Relaxed structures from a DFT study of S on Se's site in ZnSe (F-43m)

They can include metastable forms and reference structures, such as a clean host or a free molecule. Learned potentials proposed many of the starting structures, and made any amorphous part.

A periodic cell (SSe26Zn27), relaxed in r2SCAN:
54
Lattice="-8.4998 0 8.4998 0 8.4998 8.4998 -8.4998 8.4998 0" pbc="T T T"
Zn -2.827 0.005 2.832
Zn -5.666 2.836 2.831
Zn -8.499 5.673 2.832
Se -4.247 4.247 4.249
Se -7.077 7.094 4.237
Se -9.9 9.919 4.237
Zn -8.5 2.839 5.669
Zn -2.832 2.836 5.666
Zn -11.331 5.672 5.665
Zn -5.665 5.673 5.664
Zn -14.162 8.503 5.667
Zn -8.498 8.504 5.663
Se -7.076 4.236 7.095
Se -9.913 7.081 7.083
Se -4.247 7.083 7.085
Se -12.758 9.917 7.096
Se -7.079 9.915 7.081
Se -9.912 12.747 7.083
Zn -11.328 2.84 8.498
Zn -14.162 5.674 8.497
Zn -8.499 5.667 8.498
Zn -2.83 5.673 8.501
Zn -11.333 8.503 8.498
Zn -5.667 8.506 8.501
Zn -16.944 8.558 8.549
Zn -14.213 11.288 8.545
Zn -8.496 11.336 8.5
Se -9.901 4.235 9.922
Se -12.759 7.093 9.919
Se -7.08 7.079 9.917
S -15.58 9.915 9.917
Se -9.915 9.915 9.916
Se -4.244 9.915 9.915
Se -12.76 12.735 9.912
Se -7.079 12.749 9.916
Se -9.9 15.595 9.912
Zn -11.331 5.672 11.331
Zn -8.496 8.507 11.33
Zn -14.215 8.555 11.28
Zn -16.949 11.29 11.284
Zn -11.336 11.339 11.333
Zn -14.164 14.167 11.333
Se -9.911 7.081 12.748
Se -12.759 9.91 12.737
Se -15.584 12.735 12.737
Se -9.914 12.748 12.749
Se -12.746 15.58 12.749
Se -7.08 9.914 12.752
Zn -8.496 5.672 14.166
Zn -11.331 8.505 14.164
Zn -14.162 11.339 14.161
Se -9.902 9.91 15.595
Se -12.747 12.747 15.582
Se -15.582 15.594 15.595

A periodic cell (SSe26Zn27, charge +2), relaxed in r2SCAN:
54
Lattice="-8.4998 0 8.4998 0 8.4998 8.4998 -8.4998 8.4998 0" pbc="T T T"
Zn -3.105 5.942 3.133
Zn -5.448 8.288 3.131
Zn -8.445 11.282 3.35
Se -4.225 4.173 4.232
Se -7.155 7.087 4.241
Se -9.973 9.822 4.409
Zn -5.618 5.7 5.574
Zn -5.673 0.016 5.677
Zn -11.322 5.667 5.675
Zn -8.494 8.459 5.804
Zn -11.355 11.329 5.786
Zn -5.628 11.329 5.809
Zn -8.492 14.19 5.788
Se -7.064 4.281 6.881
Se -4.249 7.076 7.042
Se -7.066 9.892 7.145
Se -9.922 12.753 7.131
Se -9.925 7.015 7.174
Se -12.823 9.921 7.167
Zn -5.753 2.97 8.426
Zn -8.335 5.646 8.408
Zn -2.818 11.168 8.4
Zn -2.857 5.691 8.5
Zn -11.305 8.549 8.51
Zn -5.638 8.469 8.517
Zn -8.503 11.327 8.513
Zn -5.718 14.137 8.505
S -7.686 2.01 9.598
Se -9.323 3.639 9.68
Se -7.063 7.045 9.924
Se -12.782 7.103 9.892
Se -9.914 9.92 9.931
Se -4.217 9.89 9.919
Se -7.095 12.739 9.921
Se -12.8 12.76 9.895
Se -9.931 15.629 9.893
Zn -8.474 8.508 11.283
Zn -5.678 11.308 11.277
Zn -11.341 11.374 11.271
Zn -8.536 14.176 11.264
Zn -14.137 14.186 11.356
Zn -11.344 16.98 11.353
Se -9.842 7.056 12.744
Se -7.058 9.888 12.708
Se -9.952 12.786 12.693
Se -12.756 9.993 12.752
Se -12.747 15.584 12.793
Se -15.486 12.807 12.91
Zn -8.508 11.344 14.013
Zn -11.367 8.453 14.081
Se -9.949 9.897 15.378
Se -12.68 12.76 15.668
Se -15.587 15.658 15.663
Zn -8.637 8.584 16.922

A periodic cell (SSe63Zn64), relaxed in r2SCAN:
128
Lattice="-11.333 0 11.333 0 11.333 11.333 -11.333 11.333 0" pbc="T T T"
Zn -2.832 2.834 0
Zn -5.667 5.669 0
Zn -2.83 0.001 2.832
Zn -5.668 2.835 2.833
Zn -8.501 5.668 2.832
Zn -11.333 8.504 2.833
Se -4.25 4.247 4.249
Se -7.084 7.082 4.249
Se -9.915 9.933 4.231
Se -12.731 12.747 4.232
Zn -5.666 0.002 5.666
Zn -8.501 2.835 5.666
Zn -2.824 2.832 5.657
Zn -11.333 5.668 5.666
Zn -5.668 5.668 5.666
Zn -14.166 8.502 5.665
Zn -8.503 8.511 5.657
Zn -11.332 11.334 5.664
Se -7.085 4.247 7.084
Se -9.912 7.081 7.083
Se -4.25 7.081 7.084
Se -12.748 9.916 7.082
Se -7.085 9.916 7.084
Se -9.917 12.748 7.085
Se -15.583 12.752 7.083
Se -12.748 15.58 7.083
Zn -8.501 0.001 8.502
Zn -11.334 2.834 8.502
Zn -5.677 2.832 8.509
Zn -14.166 5.668 8.5
Zn -8.504 5.658 8.51
Zn -2.833 5.668 8.5
Zn -17 8.502 8.5
Zn -11.333 8.501 8.499
Zn -5.668 8.502 8.5
Zn -14.167 11.335 8.499
Zn -8.501 11.335 8.501
Zn -11.333 14.168 8.501
Zn -5.666 14.168 8.499
Zn -8.5 17.002 8.499
Se -9.916 4.227 9.936
Se -12.748 7.08 9.918
Se -7.085 7.08 9.918
Se -15.584 9.916 9.918
Se -9.917 9.915 9.917
Se -4.25 9.917 9.918
Se -18.435 12.748 9.935
Se -12.749 12.747 9.917
Se -7.083 12.748 9.917
Se -15.583 15.58 9.918
Se -9.916 15.581 9.917
Se -12.748 18.415 9.918
Zn -11.333 5.665 11.333
Zn -5.676 5.659 11.336
Zn -19.834 8.504 11.333
Zn -14.167 8.501 11.334
Zn -8.501 8.502 11.334
Zn -2.824 8.512 11.335
Zn -17.002 11.335 11.334
Zn -11.333 11.335 11.333
Zn -5.668 11.335 11.334
Zn -14.166 14.168 11.334
Zn -8.5 14.168 11.333
Zn -11.333 17.001 11.333
Zn -22.615 11.386 11.385
Zn -19.884 14.116 11.384
Se -12.749 9.915 12.749
S -21.249 12.745 12.75
Se -15.582 12.747 12.749
Se -18.435 15.562 12.749
Se -7.083 15.581 12.749
Se -15.582 18.414 12.746
Se -9.917 18.414 12.75
Se -12.73 21.265 12.749
Se -12.73 4.228 12.75
Se -15.583 7.081 12.754
Se -9.916 7.082 12.75
Se -18.435 9.933 12.751
Se -7.083 9.915 12.751
Se -9.916 12.748 12.75
Se -4.251 12.748 12.751
Se -12.749 15.581 12.751
Zn -19.885 11.385 14.114
Zn -22.615 14.116 14.115
Zn -14.157 5.658 14.163
Zn -8.5 5.666 14.166
Zn -17.009 8.511 14.164
Zn -11.333 8.502 14.166
Zn -5.666 8.502 14.165
Zn -14.166 11.336 14.166
Zn -8.5 11.335 14.166
Zn -17.002 14.167 14.166
Zn -11.333 14.168 14.166
Zn -14.167 17.002 14.166
Se -12.748 7.081 15.582
Se -15.583 9.916 15.582
Se -9.915 9.915 15.583
Se -18.435 12.746 15.564
Se -12.749 12.749 15.583
Se -7.083 12.748 15.583
Se -21.25 15.562 15.564
Se -15.584 15.58 15.582
Se -9.917 15.581 15.583
Se -18.417 18.413 15.582
Se -12.748 18.416 15.582
Se -15.581 21.249 15.582
Zn -11.33 5.659 16.99
Zn -14.166 8.502 16.999
Zn -8.5 8.501 17
Zn -17.009 11.337 16.99
Zn -11.333 11.335 16.999
Zn -19.833 14.167 16.997
Zn -14.167 14.168 17
Zn -17 17.001 16.999
Se -12.748 9.916 18.417
Se -15.582 12.743 18.417
Se -9.916 12.748 18.416
Se -18.417 15.58 18.415
Se -12.748 15.58 18.418
Se -21.253 18.415 18.417
Se -15.583 18.415 18.416
Se -18.417 21.249 18.418
Zn -11.331 8.512 19.842
Zn -14.157 11.338 19.843
Se -12.73 12.747 21.269
Se -15.581 15.58 21.251
Se -18.417 18.416 21.251
Se -21.25 21.266 21.269

A periodic cell (SSe26Zn27), relaxed in HSE06:
54
Lattice="-8.4998 0 8.4998 0 8.4998 8.4998 -8.4998 8.4998 0" pbc="T T T"
Zn -2.827 0.005 2.832
Zn -5.666 2.836 2.831
Zn -8.499 5.673 2.832
Se -4.247 4.247 4.249
Se -7.077 7.094 4.237
Se -9.9 9.919 4.237
Zn -8.5 2.839 5.669
Zn -2.832 2.836 5.666
Zn -11.331 5.672 5.665
Zn -5.665 5.673 5.664
Zn -14.162 8.503 5.667
Zn -8.498 8.504 5.663
Se -7.076 4.236 7.095
Se -9.913 7.081 7.083
Se -4.247 7.083 7.085
Se -12.758 9.917 7.096
Se -7.079 9.915 7.081
Se -9.912 12.747 7.083
Zn -11.328 2.84 8.498
Zn -14.162 5.674 8.497
Zn -8.499 5.667 8.498
Zn -2.83 5.673 8.501
Zn -11.333 8.503 8.498
Zn -5.667 8.506 8.501
Zn -16.944 8.558 8.549
Zn -14.213 11.288 8.545
Zn -8.496 11.336 8.5
Se -9.901 4.235 9.922
Se -12.759 7.093 9.919
Se -7.08 7.079 9.917
S -15.58 9.915 9.917
Se -9.915 9.915 9.916
Se -4.244 9.915 9.915
Se -12.76 12.735 9.912
Se -7.079 12.749 9.916
Se -9.9 15.595 9.912
Zn -11.331 5.672 11.331
Zn -8.496 8.507 11.33
Zn -14.215 8.555 11.28
Zn -16.949 11.29 11.284
Zn -11.336 11.339 11.333
Zn -14.164 14.167 11.333
Se -9.911 7.081 12.748
Se -12.759 9.91 12.737
Se -15.584 12.735 12.737
Se -9.914 12.748 12.749
Se -12.746 15.58 12.749
Se -7.08 9.914 12.752
Zn -8.496 5.672 14.166
Zn -11.331 8.505 14.164
Zn -14.162 11.339 14.161
Se -9.902 9.91 15.595
Se -12.747 12.747 15.582
Se -15.582 15.594 15.595

A periodic cell (SSe26Zn27, charge +2), relaxed in HSE06:
54
Lattice="-8.4998 0 8.4998 0 8.4998 8.4998 -8.4998 8.4998 0" pbc="T T T"
Zn -3.088 5.924 3.114
Zn -5.462 8.3 3.108
Zn -8.443 11.283 3.375
Se -4.22 4.173 4.224
Se -7.151 7.098 4.232
Se -9.977 9.819 4.411
Zn -5.624 5.697 5.571
Zn -5.674 0.018 5.676
Zn -11.322 5.665 5.673
Zn -8.498 8.452 5.807
Zn -11.362 11.326 5.788
Zn -5.618 11.334 5.81
Zn -8.491 14.197 5.79
Se -7.065 4.275 6.882
Se -4.251 7.078 7.035
Se -7.065 9.894 7.138
Se -9.923 12.751 7.128
Se -9.935 7.013 7.18
Se -12.827 9.917 7.172
Zn -5.753 2.968 8.428
Zn -8.332 5.654 8.401
Zn -2.824 11.167 8.395
Zn -2.858 5.692 8.5
Zn -5.639 8.47 8.517
Zn -11.308 8.55 8.513
Zn -8.502 11.327 8.515
Zn -5.718 14.141 8.511
S -7.697 2.019 9.622
Se -9.302 3.623 9.678
Se -7.064 7.042 9.925
Se -12.777 7.101 9.899
Se -9.917 9.921 9.933
Se -4.214 9.892 9.919
Se -7.094 12.74 9.923
Se -12.801 12.755 9.894
Se -9.926 15.631 9.893
Zn -8.473 8.511 11.282
Zn -5.677 11.307 11.276
Zn -11.343 11.373 11.272
Zn -8.534 14.178 11.265
Zn -14.133 14.186 11.357
Zn -11.347 16.976 11.355
Se -9.843 7.051 12.732
Se -7.058 9.891 12.708
Se -12.768 9.984 12.74
Se -9.951 12.786 12.688
Se -12.748 15.583 12.799
Se -15.485 12.812 12.914
Zn -8.512 11.346 14.011
Zn -11.364 8.458 14.077
Se -9.946 9.896 15.381
Se -12.681 12.769 15.677
Se -15.582 15.66 15.668
Zn -8.634 8.583 16.922

A periodic cell (SSe26Zn27, charge +2), relaxed in DD-RSH-CAM:
54
Lattice="-8.4998 0 8.4998 0 8.4998 8.4998 -8.4998 8.4998 0" pbc="T T T"
Zn -3.07 5.907 3.086
Zn -5.482 8.321 3.08
Zn -8.439 11.279 3.394
Se -4.211 4.168 4.217
Se -7.155 7.107 4.225
Se -9.985 9.812 4.417
Zn -5.624 5.695 5.56
Zn -5.673 0.016 5.676
Zn -11.322 5.664 5.672
Zn -8.502 8.446 5.813
Zn -11.367 11.321 5.794
Zn -5.613 11.339 5.816
Zn -8.486 14.201 5.796
Se -7.066 4.275 6.878
Se -4.251 7.079 7.03
Se -7.064 9.894 7.137
Se -9.924 12.753 7.127
Se -9.941 7.007 7.187
Se -12.835 9.914 7.18
Zn -5.759 2.965 8.433
Zn -8.335 5.65 8.406
Zn -2.82 11.169 8.4
Zn -2.859 5.692 8.502
Zn -5.638 8.468 8.52
Zn -11.308 8.551 8.513
Zn -8.502 11.326 8.514
Zn -5.719 14.14 8.51
S -7.701 2.022 9.639
Se -9.292 3.614 9.687
Se -7.066 7.041 9.927
Se -12.778 7.104 9.89
Se -9.917 9.921 9.934
Se -4.213 9.894 9.921
Se -7.095 12.741 9.924
Se -12.803 12.754 9.893
Se -9.924 15.634 9.892
Zn -8.472 8.511 11.283
Zn -5.678 11.306 11.276
Zn -11.344 11.374 11.271
Zn -8.534 14.177 11.264
Zn -14.131 14.187 11.358
Zn -11.348 16.973 11.356
Se -9.836 7.042 12.725
Se -7.056 9.889 12.709
Se -12.776 9.99 12.733
Se -9.953 12.789 12.686
Se -12.748 15.584 12.8
Se -15.477 12.821 12.92
Zn -8.512 11.346 14.007
Zn -11.363 8.458 14.066
Se -9.945 9.897 15.378
Se -12.675 12.775 15.685
Se -15.579 15.669 15.675
Zn -8.633 8.588 16.927

A periodic cell (SSe26Zn27), relaxed in DD-RSH-CAM:
54
Lattice="-8.4998 0 8.4998 0 8.4998 8.4998 -8.4998 8.4998 0" pbc="T T T"
Zn -2.827 0.005 2.832
Zn -5.666 2.836 2.831
Zn -8.499 5.673 2.832
Se -4.247 4.247 4.249
Se -7.077 7.094 4.237
Se -9.9 9.919 4.237
Zn -8.5 2.839 5.669
Zn -2.832 2.836 5.666
Zn -11.331 5.672 5.665
Zn -5.665 5.673 5.664
Zn -14.162 8.503 5.667
Zn -8.498 8.504 5.663
Se -7.076 4.236 7.095
Se -9.913 7.081 7.083
Se -4.247 7.083 7.085
Se -12.758 9.917 7.096
Se -7.079 9.915 7.081
Se -9.912 12.747 7.083
Zn -11.328 2.84 8.498
Zn -14.162 5.674 8.497
Zn -8.499 5.667 8.498
Zn -2.83 5.673 8.501
Zn -11.333 8.503 8.498
Zn -5.667 8.506 8.501
Zn -16.944 8.558 8.549
Zn -14.213 11.288 8.545
Zn -8.496 11.336 8.5
Se -9.901 4.235 9.922
Se -12.759 7.093 9.919
Se -7.08 7.079 9.917
S -15.58 9.915 9.917
Se -9.915 9.915 9.916
Se -4.244 9.915 9.915
Se -12.76 12.735 9.912
Se -7.079 12.749 9.916
Se -9.9 15.595 9.912
Zn -11.331 5.672 11.331
Zn -8.496 8.507 11.33
Zn -14.215 8.555 11.28
Zn -16.949 11.29 11.284
Zn -11.336 11.339 11.333
Zn -14.164 14.167 11.333
Se -9.911 7.081 12.748
Se -12.759 9.91 12.737
Se -15.584 12.735 12.737
Se -9.914 12.748 12.749
Se -12.746 15.58 12.749
Se -7.08 9.914 12.752
Zn -8.496 5.672 14.166
Zn -11.331 8.505 14.164
Zn -14.162 11.339 14.161
Se -9.902 9.91 15.595
Se -12.747 12.747 15.582
Se -15.582 15.594 15.595
